Relaxed structures: ScZrTi2P2

In ScZrTi2P2, every Zr atom was replaced by Hf or Ta. Each began in the structure of ScZrTi2P2, and the atoms and the lattice relaxed within its symmetry.

ScZrTi2P2 (I4mm), relaxed in r2SCAN-L (VASP):
{"group": "I4mm", "cell": {"a": 3.707, "c": 14.41}, "sites": [["P", "2a", 0, 0, 0.1915], ["P", "2a", 0, 0, 0.4505], ["Sc", "2a", 0, 0, 0.0002], ["Ti", "4b", 0, 0.5, 0.3209], ["Zr", "2a", 0, 0, 0.6422]]}

ScZrTi2P2 (I4mm), relaxed in r2SCAN+rVV10 (VASP):
{"group": "I4mm", "cell": {"a": 3.701, "c": 14.404}, "sites": [["P", "2a", 0, 0, 0.1915], ["P", "2a", 0, 0, 0.4504], ["Sc", "2a", 0, 0, 0.0003], ["Ti", "4b", 0, 0.5, 0.3209], ["Zr", "2a", 0, 0, 0.6423]]}

ScZrTi2P2 (I4mm), relaxed in optB88-vdW (SIESTA):
{"group": "I4mm", "cell": {"a": 3.712, "c": 14.472}, "sites": [["P", "2a", 0, 0, 0.1904], ["P", "2a", 0, 0, 0.4515], ["Sc", "2a", 0, 0, 0.0001], ["Ti", "4b", 0, 0.5, 0.321], ["Zr", "2a", 0, 0, 0.6423]]}

ScHfTi2P2 (I4mm), relaxed in PBEsol (our DFT code):
{"group": "I4mm", "cell": {"a": 3.652, "c": 14.216}, "sites": [["Hf", "2a", 0, 0, 0.6422], ["P", "2a", 0, 0, 0.1903], ["P", "2a", 0, 0, 0.4515], ["Sc", "2a", 0, 0, 0.0007], ["Ti", "4b", 0, 0.5, 0.3207]]}

ScTaTi2P2 (I4mm), relaxed in PBEsol (our DFT code):
{"group": "I4mm", "cell": {"a": 3.605, "c": 13.977}, "sites": [["P", "2a", 0, 0, 0.1891], ["P", "2a", 0, 0, 0.453], ["Sc", "2a", 0, 0, 0.0016], ["Ta", "2a", 0, 0, 0.6441], ["Ti", "4b", 0, 0.5, 0.3192]]}

ScTaTi2P2 (I4mm), relaxed in r2SCAN-L (VASP):
{"group": "I4mm", "cell": {"a": 3.643, "c": 14.069}, "sites": [["P", "2a", 0, 0, 0.189], ["P", "2a", 0, 0, 0.4531], ["Sc", "2a", 0, 0, 0.0018], ["Ta", "2a", 0, 0, 0.6446], ["Ti", "4b", 0, 0.5, 0.3188]]}

ScTaTi2P2 (I4mm), relaxed in r2SCAN+rVV10 (VASP):
{"group": "I4mm", "cell": {"a": 3.634, "c": 14.064}, "sites": [["P", "2a", 0, 0, 0.1891], ["P", "2a", 0, 0, 0.4531], ["Sc", "2a", 0, 0, 0.0018], ["Ta", "2a", 0, 0, 0.6445], ["Ti", "4b", 0, 0.5, 0.3188]]}

ScTaTi2P2 (I4mm), relaxed in optB88-vdW (SIESTA):
{"group": "I4mm", "cell": {"a": 3.651, "c": 14.146}, "sites": [["P", "2a", 0, 0, 0.1883], ["P", "2a", 0, 0, 0.4538], ["Sc", "2a", 0, 0, 0.0013], ["Ta", "2a", 0, 0, 0.6446], ["Ti", "4b", 0, 0.5, 0.3191]]}
